Crystal record: Sc2SnO (R-3m)

This crystal was modelled from Sc2SnN (R-3m) by replacing N by O.

Method
We optimised the atoms and lattice with plane-wave r2SCAN in our DFT code, keeping the symmetry. For comparison we relaxed it with PBEsol (our DFT code).

Computing times, on virtual CPUs of a shared AMD EPYC server
Method | k-points | One run
r2SCAN (our DFT code) | 13×13×13 | 50 s on 1 CPU
PBEsol (our DFT code) | 13×13×13 | 30 s on 1 CPU
MS-PBEl (VASP) | 13×13×13 | not given
r2SCAN+D3(BJ)-ATM (our DFT code) | 13×13×13 | 37 s on 1 CPU
HSE06 (our DFT code) | 11×11×11 | 31 s on 8 CPUs
RPA@r2SCAN (VASP) | n/a | not given
One run is the wall time to compute the 4-atom cell from scratch, at fixed geometry with those k-points, plus any analysis of its bands, orbitals and charges, which differs between methods. The RPA's time for a cell covers about twenty starts of its program, on the primitive cell and several k-meshes, which count as one run.

The plasma energy is the unscreened one, from the bands' slopes on the Fermi surface, which was sampled on a fine grid of its own, and not on the k-mesh. It is not the plasmon's energy, which is shifted by transitions between bands. Among metals that have been measured, Drude fits to optical data mostly come within 10% of such values for simple and noble metals. They are up to about 40% lower for transition metals and their compounds, and lower still for strongly correlated ones. The mean over directions is a root mean square, and can be far from the value in any one direction: here the values in the basal plane and along c differ by a factor of up to 2.2. The resistivity is only the part that phonons cause in a perfect, ordered crystal, by the Boltzmann equation with harmonic phonons and no thermal expansion. In tests, half of 74 compounds measured 1.1 to 2 times r2SCAN's value, or 1.2 to 2.1 times PBEsol's, in part from their defects. A quarter measured more, carbides often several times as much, and a few about a third less than was computed. Oxides are less sure: in IrO₂, both functionals give only about a quarter of a clean crystal's value. The mean over directions is the inverse of the mean conductivity, and is near a polycrystal's value.

Structure
data_Sc2SnO
_symmetry_space_group_name_H-M 'R-3m'
_symmetry_Int_Tables_number 166
_cell_length_a 3.314
_cell_length_b 3.314
_cell_length_c 21.181
_cell_angle_alpha 90
_cell_angle_beta 90
_cell_angle_gamma 120
loop_
_atom_site_label
_atom_site_fract_x
_atom_site_fract_y
_atom_site_fract_z
O1 0 0 0.5
Sc1 0 0 0.2218
Sn1 0 0 0

Properties
Formation energy (eV/atom): r2SCAN gives −1.823, PBEsol gives −1.822
Volume per atom (Å³): r2SCAN gives 16.79, PBEsol gives 16.35
Resistivity from phonons at 300 K (mean over directions), in μΩ cm: r2SCAN gives 30.4, PBEsol gives 22.4
Drude plasma energy (mean over directions), in eV: r2SCAN gives 4.98, PBEsol gives 4.94

It has no band gap in r2SCAN, and the states at the Fermi level are mainly Sc d. It has none in HSE06 either.

Stability
At 0 K, r2SCAN finds no imaginary vibration in a supercell of 500 atoms. The RPA's numerical error is about 5 meV per atom in a crystal with a clear gap and 15 in one without, or at times three times that, so it doesn't resolve smaller differences. In RPA@r2SCAN (VASP), at the r2SCAN geometry, this crystal's formation energy from the elements is −1.764 eV/atom.